Relaxed structures: CdSnAs2

In CdSnAs2, every Sn atom was replaced by Si or Pb. Each began in the structure of CdSnAs2, and the atoms and the lattice relaxed within its symmetry.

CdSnAs2 (I-42d), relaxed in LDA (VASP):
{"group": "I-42d", "cell": {"a": 6.055, "c": 11.938}, "sites": [["As", "8d", 0.2495, 0.75, 0.125], ["Cd", "4a", 0, 0, 0], ["Sn", "4b", 0, 0, 0.5]]}

CdSnAs2 (I-42d), relaxed in SCAN+rVV10 (VASP):
{"group": "I-42d", "cell": {"a": 6.113, "c": 11.991}, "sites": [["As", "8d", 0.2477, 0.75, 0.625], ["Cd", "4a", 0, 0, 0], ["Sn", "4b", 0, 0, 0.5]]}

CdPbAs2 (I-42d), relaxed in LDA (VASP):
{"group": "I-42d", "cell": {"a": 6.128, "c": 12.302}, "sites": [["As", "8d", 0.2357, 0.75, 0.125], ["Cd", "4a", 0, 0, 0], ["Pb", "4b", 0, 0, 0.5]]}

CdPbAs2 (I-42d), relaxed in SCAN+rVV10 (VASP):
{"group": "I-42d", "cell": {"a": 6.172, "c": 12.303}, "sites": [["As", "8d", 0.2409, 0.75, 0.125], ["Cd", "4a", 0, 0, 0], ["Pb", "4b", 0, 0, 0.5]]}

CdPbAs2 (I-42d), held on the lattice of CdSnAs2, relaxed in r2SCAN (our DFT code):
{"group": "I-42d", "cell": {"a": 6.144, "c": 12.028}, "sites": [["As", "8d", 0.2406, 0.75, 0.125], ["Cd", "4a", 0, 0, 0], ["Pb", "4b", 0, 0, 0.5]]}

CdPbAs2 (I-42d), held on the lattice of CdSnAs2, relaxed in PBEsol (our DFT code):
{"group": "I-42d", "cell": {"a": 6.103, "c": 12.001}, "sites": [["As", "8d", 0.2378, 0.75, 0.125], ["Cd", "4a", 0, 0, 0], ["Pb", "4b", 0, 0, 0.5]]}

CdPbAs2 (I-42d), held on the lattice of CdSnAs2, relaxed in SCAN+rVV10 (VASP):
{"group": "I-42d", "cell": {"a": 6.112, "c": 11.996}, "sites": [["As", "8d", 0.2406, 0.75, 0.125], ["Cd", "4a", 0, 0, 0], ["Pb", "4b", 0, 0, 0.5]]}
